Relaxed structures: K2GaScO4

In K2GaScO4, every K atom was replaced by Li, Rb or Cs. Each began in the structure of K2GaScO4, and the atoms and the lattice relaxed within its symmetry.

K2GaScO4 (P2/m), relaxed in r2SCAN (our DFT code):
{"group": "P2/m", "cell": {"a": 5.42, "b": 3.131, "c": 6.343, "beta": 106.81}, "sites": [["Ga", "1f", 0, 0.5, 0.5], ["K", "1a", 0, 0, 0], ["K", "1e", 0.5, 0.5, 0], ["O", "2m", 0.2144, 0, 0.6742], ["O", "2n", 0.2664, 0.5, 0.3228], ["Sc", "1g", 0.5, 0, 0.5]]}

K2GaScO4 (P2/m), relaxed in vdW-DF3-opt1 (Quantum ESPRESSO):
{"group": "P2/m", "cell": {"a": 5.423, "b": 3.129, "c": 6.304, "beta": 107.01}, "sites": [["Ga", "1f", 0, 0.5, 0.5], ["K", "1a", 0, 0, 0], ["K", "1e", 0.5, 0.5, 0], ["O", "2m", 0.2165, 0, 0.6766], ["O", "2n", 0.2685, 0.5, 0.3199], ["Sc", "1g", 0.5, 0, 0.5]]}

K2GaScO4 (P2/m), relaxed in r2SCAN+D3(BJ) (our DFT code):
{"group": "P2/m", "cell": {"a": 5.397, "b": 3.119, "c": 6.314, "beta": 106.82}, "sites": [["Ga", "1f", 0, 0.5, 0.5], ["K", "1a", 0, 0, 0], ["K", "1e", 0.5, 0.5, 0], ["O", "2m", 0.2146, 0, 0.6749], ["O", "2n", 0.266, 0.5, 0.322], ["Sc", "1g", 0.5, 0, 0.5]]}

Li2GaScO4 (P2/m), relaxed in PBEsol (our DFT code):
{"group": "P2/m", "cell": {"a": 5.162, "b": 3.003, "c": 5.163, "beta": 109.58}, "sites": [["Ga", "1e", 0.5, 0.5, 0], ["Li", "1a", 0, 0, 0], ["Li", "1f", 0, 0.5, 0.5], ["O", "2m", 0.2719, 0, 0.7691], ["O", "2n", 0.2687, 0.5, 0.25], ["Sc", "1g", 0.5, 0, 0.5]]}

Li2GaScO4 (P2/m), relaxed in vdW-DF3-opt1 (Quantum ESPRESSO):
{"group": "P2/m", "cell": {"a": 5.158, "b": 3.008, "c": 5.171, "beta": 109.68}, "sites": [["Ga", "1e", 0.5, 0.5, 0], ["Li", "1a", 0, 0, 0], ["Li", "1f", 0, 0.5, 0.5], ["O", "2m", 0.2703, 0, 0.7679], ["O", "2n", 0.267, 0.5, 0.25], ["Sc", "1g", 0.5, 0, 0.5]]}

Li2GaScO4 (P2/m), relaxed in r2SCAN+D3(BJ) (our DFT code):
{"group": "P2/m", "cell": {"a": 5.124, "b": 2.995, "c": 5.154, "beta": 109.72}, "sites": [["Ga", "1e", 0.5, 0.5, 0], ["Li", "1a", 0, 0, 0], ["Li", "1f", 0, 0.5, 0.5], ["O", "2m", 0.271, 0, 0.7691], ["O", "2n", 0.2678, 0.5, 0.2474], ["Sc", "1g", 0.5, 0, 0.5]]}

Li2GaScO4 (P2/m), relaxed in HSE06 (our DFT code):
{"group": "P2/m", "cell": {"a": 5.165, "b": 3.006, "c": 5.171, "beta": 109.56}, "sites": [["Ga", "1e", 0.5, 0.5, 0], ["Li", "1a", 0, 0, 0], ["Li", "1f", 0, 0.5, 0.5], ["O", "2m", 0.2738, 0, 0.7698], ["O", "2n", 0.2713, 0.5, 0.249], ["Sc", "1g", 0.5, 0, 0.5]]}

Rb2GaScO4 (P2/m), relaxed in PBEsol (our DFT code):
{"group": "P2/m", "cell": {"a": 5.497, "b": 3.165, "c": 6.575, "beta": 106.49}, "sites": [["Ga", "1f", 0, 0.5, 0.5], ["O", "2m", 0.2124, 0, 0.6658], ["O", "2n", 0.2718, 0.5, 0.3315], ["Rb", "1a", 0, 0, 0], ["Rb", "1e", 0.5, 0.5, 0], ["Sc", "1g", 0.5, 0, 0.5]]}

Rb2GaScO4 (P2/m), relaxed in vdW-DF3-opt1 (Quantum ESPRESSO):
{"group": "P2/m", "cell": {"a": 5.504, "b": 3.17, "c": 6.583, "beta": 106.49}, "sites": [["Ga", "1f", 0, 0.5, 0.5], ["O", "2m", 0.2132, 0, 0.6664], ["O", "2n", 0.2723, 0.5, 0.3307], ["Rb", "1a", 0, 0, 0], ["Rb", "1e", 0.5, 0.5, 0], ["Sc", "1g", 0.5, 0, 0.5]]}

Rb2GaScO4 (P2/m), relaxed in r2SCAN+D3(BJ) (our DFT code):
{"group": "P2/m", "cell": {"a": 5.481, "b": 3.163, "c": 6.597, "beta": 106.31}, "sites": [["Ga", "1f", 0, 0.5, 0.5], ["O", "2m", 0.2113, 0, 0.6649], ["O", "2n", 0.2697, 0.5, 0.3328], ["Rb", "1a", 0, 0, 0], ["Rb", "1e", 0.5, 0.5, 0], ["Sc", "1g", 0.5, 0, 0.5]]}

Rb2GaScO4 (P2/m), relaxed in HSE06 (our DFT code):
{"group": "P2/m", "cell": {"a": 5.502, "b": 3.176, "c": 6.618, "beta": 106.32}, "sites": [["Ga", "1f", 0, 0.5, 0.5], ["O", "2m", 0.2113, 0, 0.6639], ["O", "2n", 0.2704, 0.5, 0.3342], ["Rb", "1a", 0, 0, 0], ["Rb", "1e", 0.5, 0.5, 0], ["Sc", "1g", 0.5, 0, 0.5]]}

Cs2GaScO4 (P2/m), relaxed in PBEsol (our DFT code):
{"group": "P2/m", "cell": {"a": 5.657, "b": 3.248, "c": 6.85, "beta": 106.27}, "sites": [["Cs", "1a", 0, 0, 0], ["Cs", "1e", 0.5, 0.5, 0], ["Ga", "1f", 0, 0.5, 0.5], ["O", "2m", 0.209, 0, 0.6549], ["O", "2n", 0.2761, 0.5, 0.344], ["Sc", "1g", 0.5, 0, 0.5]]}

Cs2GaScO4 (P2/m), relaxed in vdW-DF3-opt1 (Quantum ESPRESSO):
{"group": "P2/m", "cell": {"a": 5.67, "b": 3.255, "c": 6.857, "beta": 106.29}, "sites": [["Cs", "1a", 0, 0, 0], ["Cs", "1e", 0.5, 0.5, 0], ["Ga", "1f", 0, 0.5, 0.5], ["O", "2m", 0.2098, 0, 0.6554], ["O", "2n", 0.2768, 0.5, 0.343], ["Sc", "1g", 0.5, 0, 0.5]]}

Cs2GaScO4 (P2/m), relaxed in r2SCAN+D3(BJ) (our DFT code):
{"group": "P2/m", "cell": {"a": 5.662, "b": 3.262, "c": 6.888, "beta": 106.11}, "sites": [["Cs", "1a", 0, 0, 0], ["Cs", "1e", 0.5, 0.5, 0], ["Ga", "1f", 0, 0.5, 0.5], ["O", "2m", 0.208, 0, 0.6537], ["O", "2n", 0.274, 0.5, 0.3462], ["Sc", "1g", 0.5, 0, 0.5]]}

Cs2GaScO4 (P2/m), relaxed in HSE06 (our DFT code):
{"group": "P2/m", "cell": {"a": 5.665, "b": 3.263, "c": 6.902, "beta": 106.09}, "sites": [["Cs", "1a", 0, 0, 0], ["Cs", "1e", 0.5, 0.5, 0], ["Ga", "1f", 0, 0.5, 0.5], ["O", "2m", 0.2081, 0, 0.6535], ["O", "2n", 0.2745, 0.5, 0.3465], ["Sc", "1g", 0.5, 0, 0.5]]}

Rb2GaScO4 (P2/m), held on the lattice of K2GaScO4, relaxed in r2SCAN (our DFT code):
{"group": "P2/m", "cell": {"a": 5.42, "b": 3.131, "c": 6.343, "beta": 106.82}, "sites": [["Ga", "1f", 0, 0.5, 0.5], ["O", "2m", 0.2126, 0, 0.6684], ["O", "2n", 0.2679, 0.5, 0.3299], ["Rb", "1a", 0, 0, 0], ["Rb", "1e", 0.5, 0.5, 0], ["Sc", "1g", 0.5, 0, 0.5]]}

Rb2GaScO4 (P2/m), held on the lattice of K2GaScO4, relaxed in PBEsol (our DFT code):
{"group": "P2/m", "cell": {"a": 5.419, "b": 3.126, "c": 6.305, "beta": 106.98}, "sites": [["Ga", "1f", 0, 0.5, 0.5], ["O", "2m", 0.2138, 0, 0.6698], ["O", "2n", 0.2694, 0.5, 0.3283], ["Rb", "1a", 0, 0, 0], ["Rb", "1e", 0.5, 0.5, 0], ["Sc", "1g", 0.5, 0, 0.5]]}

Rb2GaScO4 (P2/m), held on the lattice of K2GaScO4, relaxed in vdW-DF3-opt1 (Quantum ESPRESSO):
{"group": "P2/m", "cell": {"a": 5.422, "b": 3.129, "c": 6.303, "beta": 107.01}, "sites": [["Ga", "1f", 0, 0.5, 0.5], ["O", "2m", 0.2145, 0, 0.6704], ["O", "2n", 0.2698, 0.5, 0.3275], ["Rb", "1a", 0, 0, 0], ["Rb", "1e", 0.5, 0.5, 0], ["Sc", "1g", 0.5, 0, 0.5]]}

Rb2GaScO4 (P2/m), held on the lattice of K2GaScO4, relaxed in r2SCAN+D3(BJ) (our DFT code):
{"group": "P2/m", "cell": {"a": 5.397, "b": 3.119, "c": 6.314, "beta": 106.82}, "sites": [["Ga", "1f", 0, 0.5, 0.5], ["O", "2m", 0.2127, 0, 0.669], ["O", "2n", 0.2675, 0.5, 0.3293], ["Rb", "1a", 0, 0, 0], ["Rb", "1e", 0.5, 0.5, 0], ["Sc", "1g", 0.5, 0, 0.5]]}

Rb2GaScO4 (P2/m), held on the lattice of K2GaScO4, relaxed in HSE06 (our DFT code):
{"group": "P2/m", "cell": {"a": 5.423, "b": 3.134, "c": 6.345, "beta": 106.81}, "sites": [["Ga", "1f", 0, 0.5, 0.5], ["O", "2m", 0.2127, 0, 0.6681], ["O", "2n", 0.2683, 0.5, 0.3305], ["Rb", "1a", 0, 0, 0], ["Rb", "1e", 0.5, 0.5, 0], ["Sc", "1g", 0.5, 0, 0.5]]}
